Computed properties of Rb2K2SeS (Pmn21)

This crystal was modelled from RbKS (Pnma) by replacing 50% of the S by Se in an ordered pattern.

The geometry is from HSE06 (our DFT code, 420 eV cutoff) under symmetry constraints. Values from r2SCAN (our DFT code), the machine-learned potential MACE-MPA-0 and mBEEF (VASP) follow a separate relaxation.

Computing times, on virtual CPUs of a shared Intel Xeon server
Method | k-points | One run
HSE06 (our DFT code) | 2×3×2 | 6.1 min on 1 CPU
r2SCAN (our DFT code) | 3×5×3 | 4.5 min on 1 CPU
mBEEF (VASP) | 3×5×3 | not given
r2SCAN+D3(BJ)-ATM (our DFT code) | 3×5×3 | 2 min on 4 CPUs
HSE12s (our DFT code) | 2×3×2 | 2.6 min on 2 CPUs
MACE-MPA-0 | n/a | under 1 s on 1 CPU
One run is the wall time to compute the 12-atom cell from scratch, at fixed geometry with those k-points, plus any analysis of its bands, orbitals and charges, which differs between methods. Semilocal runs correct the energies, forces and stresses of HSE06 (our DFT code) and HSE12s (our DFT code) for a coarse k-mesh, and a single run's time leaves them out.

The formation energy's elemental references include the S8 molecule. mBEEF is a meta-GGA that was fitted to molecules, solids and adsorption together. mBEEF typically makes a semiconductor's gap 0.5 eV too narrow. The HSE06 k-mesh is coarse, which can put its gap about 0.05 eV off.

data_Rb2K2SeS
_symmetry_space_group_name_H-M 'Pmn21'
_symmetry_Int_Tables_number 31
_cell_length_a 5.088
_cell_length_b 8.452
_cell_length_c 9.688
_cell_angle_alpha 90
_cell_angle_beta 90
_cell_angle_gamma 90
loop_
_atom_site_label
_atom_site_fract_x
_atom_site_fract_y
_atom_site_fract_z
S1 0 0.012 0.1096
Se1 0 0.5145 0.3883
K1 0 0.9054 0.4259
K2 0 0.3861 0.0745
Rb1 0 0.7764 0.825
Rb2 0 0.2693 0.6767

At 0 K, HSE06 finds no imaginary vibration at the zone centre. Its HSE06 energy of mixing from RbKS and RbKSe in the Pnma structure is +3 meV/atom.

Band gap (eV): HSE06 gives 3.00, r2SCAN gives 2.67, mBEEF gives 2.95
Formation energy (eV/atom): HSE06 gives −1.143, r2SCAN gives −1.273, MACE-MPA-0 gives −1.054, mBEEF gives −1.234
Volume per atom (Å³): HSE06 gives 34.72, r2SCAN gives 34.30, MACE-MPA-0 gives 34.98, mBEEF gives 35.16
Bulk modulus (GPa): MACE-MPA-0 gives 18
Harmonic-mean electron mass (m_e): r2SCAN gives 0.304, mBEEF gives 0.336
Harmonic-mean hole mass (m_e): r2SCAN gives 1.76, mBEEF gives 2.04

In HSE06 the gap is direct.